Relaxed structures: FeNbO4

One point defect at a time was put into FeNbO4: Fe vacancy; Nb interstitial; H interstitial. The perfect cell has 24 atoms. Its lattice was held, and the atoms relaxed.

FeNbO4 (P2/c), spin-polarized, relaxed in r2SCAN (VASP):
{"group": "P2/c", "cell": {"a": 4.659, "b": 5.63, "c": 4.98, "beta": 90.65}, "sites": [["Fe", "2f", 0.5, 0.3285, 0.75], ["Nb", "2e", 0, 0.1857, 0.25], ["O", "4g", 0.2258, 0.1133, 0.5775], ["O", "4g", 0.2688, 0.3847, 0.0817]]}

FeNbO4 (P2/c), spin-polarized, relaxed in PBEsol (VASP):
{"group": "P2/c", "cell": {"a": 4.649, "b": 5.619, "c": 4.961, "beta": 90.59}, "sites": [["Fe", "2f", 0.5, 0.3274, 0.75], ["Nb", "2e", 0, 0.1848, 0.25], ["O", "4g", 0.2261, 0.1131, 0.5789], ["O", "4g", 0.2691, 0.3841, 0.0812]]}

A neutral Fe vacancy in FeNbO4 (P2/c), 24-atom cell, spin-polarized, relaxed in r2SCAN (VASP):
23
Lattice="-4.5546 0 -5.0244 4.7634 0 -4.9342 4.659 -5.6302 0.0451" pbc="T T T"
Nb 4.759 -4.608 -8.715
Fe 2.512 -1.844 -8.691
O 3.521 -3.486 -7.789
O -0.678 -0.509 -7.805
O 6.002 -4.886 -6.976
O 1.432 -2.238 -7.041
Nb 0.13 -1.09 -6.224
Fe 2.496 -3.664 -6.091
O 3.545 -2.238 -5.461
O 3.577 -4.886 -5.382
O -1.171 -2.238 -5.408
O 8.328 -4.964 -5.282
O 1.348 -3.594 -4.723
O 6.058 -3.486 -4.569
O -3.518 -0.66 -4.607
O 0.939 -0.509 -4.643
Nb 4.82 -4.608 -3.643
O -0.984 -0.66 -2.907
O 3.468 -3.594 -2.7
O 5.805 -4.964 -2.052
O 1.271 -2.238 -1.962
Fe 2.32 -3.664 -1.333
Nb 0.026 -1.089 -1.245

A neutral Fe vacancy in FeNbO4 (P2/c), 24-atom cell, spin-polarized, relaxed in PBEsol (VASP):
23
Lattice="-4.5474 0 -5.0076 4.7511 0 -4.9133 4.6493 -5.6193 0.0471" pbc="T T T"
Fe 2.503 -1.829 -8.657
Nb 4.772 -4.59 -8.639
O 3.503 -3.482 -7.761
O -0.695 -0.515 -7.813
O 1.415 -2.221 -7.01
O 5.964 -4.877 -6.94
Nb 0.127 -1.017 -6.201
Fe 2.442 -3.654 -6.123
O 3.524 -2.298 -5.508
O 3.589 -4.877 -5.367
O -1.16 -2.221 -5.391
O 8.277 -4.915 -5.291
O 1.348 -3.617 -4.727
O -3.537 -0.658 -4.595
O 0.95 -0.515 -4.588
O 6.05 -3.482 -4.546
Nb 4.781 -4.59 -3.668
O -0.96 -0.658 -2.893
O 3.454 -3.617 -2.667
O 5.824 -4.915 -2.008
O 1.278 -2.298 -1.886
Fe 2.36 -3.654 -1.271
Nb 0.025 -1.089 -1.24

A neutral H interstitial in FeNbO4 (P2/c), 24-atom cell, spin-polarized, relaxed in r2SCAN (VASP):
25
Lattice="-4.5546 0 -5.0244 4.7634 0 -4.9342 4.659 -5.6302 0.0451" pbc="T T T"
Nb 4.787 -4.61 -8.674
Fe 2.459 -1.875 -8.667
O -0.958 -0.673 -7.864
O 3.53 -3.494 -7.838
O 5.79 -5.005 -7.034
O 1.367 -2.152 -7.02
Nb 0.019 -1.048 -6.298
Fe 2.441 -3.794 -6.195
O -1.151 -2.162 -5.356
O 3.485 -2.215 -5.37
O 3.714 -5.033 -5.303
O 8.236 -5.06 -5.243
H 2.134 -0.138 -4.925
O 1.293 -3.498 -4.558
O -3.569 -0.654 -4.607
O 1.292 -0.595 -4.63
O 5.967 -3.486 -4.459
Nb 4.695 -4.592 -3.64
Fe 2.368 -2.063 -3.644
O -0.992 -0.659 -2.916
O 3.501 -3.46 -2.793
O 5.714 -5.005 -2.013
O 1.225 -2.163 -2.025
Fe 2.257 -3.708 -1.249
Nb -0.042 -1.057 -1.219

A neutral H interstitial in FeNbO4 (P2/c), 24-atom cell, spin-polarized, relaxed in PBEsol (VASP):
25
Lattice="-4.5474 0 -5.0076 4.7511 0 -4.9133 4.6493 -5.6193 0.0471" pbc="T T T"
Fe 2.434 -1.909 -8.71
Nb 4.782 -4.612 -8.621
O -0.971 -0.692 -7.855
O 3.508 -3.49 -7.813
O 5.758 -4.992 -7.005
O 1.354 -2.173 -7.023
Nb 0.077 -1.014 -6.295
Fe 2.424 -3.783 -6.175
O 3.694 -4.992 -5.284
O 8.151 -4.999 -5.263
O 3.463 -2.182 -5.315
O -1.088 -2.105 -5.323
H 2.154 -0.088 -4.888
O -3.601 -0.642 -4.61
O 1.3 -0.587 -4.588
O 1.284 -3.48 -4.523
O 5.977 -3.544 -4.527
Nb 4.667 -4.611 -3.629
Fe 2.372 -2.076 -3.595
O -0.96 -0.671 -2.939
O 3.412 -3.549 -2.716
O 5.696 -5.004 -1.997
O 1.249 -2.218 -1.939
Fe 2.309 -3.612 -1.169
Nb -0.067 -1.043 -1.239
